Relaxed structures: KNaH2S2

One point defect at a time was put into KNaH2S2: H vacancy (site 2 of 2); K interstitial. The perfect cell has 36 atoms. Its lattice was held, and the atoms relaxed.

A neutral H vacancy (site 2 of 2) in KNaH2S2 (Pm), 36-atom cell, spin-polarized, relaxed in PBE:
35
Lattice="5.3268 -4.9474 6.2277 5.3268 4.9474 6.2277 -7.3544 4.9474 6.2381" pbc="T T T"
H -1.209 2.474 3.703
H 3.097 -2.474 3.923
S 1.742 2.474 3.994
S -2.332 2.474 4.462
K 3.976 0.164 4.724
K -0.179 0.002 4.782
Na 5.791 -2.474 7.635
Na 1.964 -2.474 7.8
S 4.386 0.129 7.816
S 4.386 4.818 7.816
S -3.267 4.995 7.789
S 0.494 0.022 7.874
Na -1.958 2.474 7.881
S 0.494 4.925 7.874
Na 2.197 2.474 8.112
Na 6.068 2.474 8.084
H -4.536 5.116 8.256
H -0.709 0.001 8.507
H -0.709 4.946 8.507
H 3.416 -0.12 8.729
H 3.416 5.068 8.729
H -4.563 7.421 9.373
H -0.102 2.474 10.469
H -0.186 7.421 10.518
S 7.22 2.474 10.774
S 3.041 2.474 10.857
K 9.303 -0.164 10.952
K 5.148 -0.002 11.009
S -1.364 2.474 10.963
K 0.952 -0.018 11.098
K 0.952 4.965 11.098
S -1.204 7.421 11.41
Na 3.438 2.474 13.716
S 2.06 4.9 14.017
H 0.791 4.779 14.483

A neutral K interstitial in KNaH2S2 (Pm), 36-atom cell, relaxed in PBE:
37
Lattice="5.3268 -4.9474 6.2277 5.3268 4.9474 6.2277 -7.3544 4.9474 6.2381" pbc="T T T"
H 3.095 -2.263 3.835
H -0.775 2.533 4.128
S -2.132 2.431 4.178
S 1.807 2.413 4.276
K -0.087 -0.182 4.642
Na -2.219 2.167 7.022
K 2.8 2.441 7.195
Na 2.14 -2.056 7.641
S 0.198 0.314 7.73
S 5.09 4.515 7.699
S 4.668 -0.015 7.795
S -3.14 4.711 7.759
S 0.87 5.095 7.847
H -0.495 5.124 7.884
Na 5.711 -2.659 7.991
H -4.492 4.802 7.961
Na 6.638 2.126 8.169
H 3.914 4.755 8.347
H -0.571 -0.365 8.63
H 3.72 0.197 8.746
Na 0.342 2.677 9.17
H -0.386 7.08 9.428
H 8.01 -2.137 9.541
H 3.934 2.516 9.846
S -1.122 7.539 10.482
S 2.881 2.47 10.705
K -3.099 5.037 10.864
S 7.407 2.484 10.955
K 1.031 5.211 11.022
K 1.067 -0.153 11.071
K 5.283 0.097 11.083
S -0.946 2.575 11.501
H 0.172 2.545 12.297
Na 2.932 2.523 13.85
H 0.191 4.617 13.956
S 1.499 4.976 14.088
K 2.214 5.082 17.164
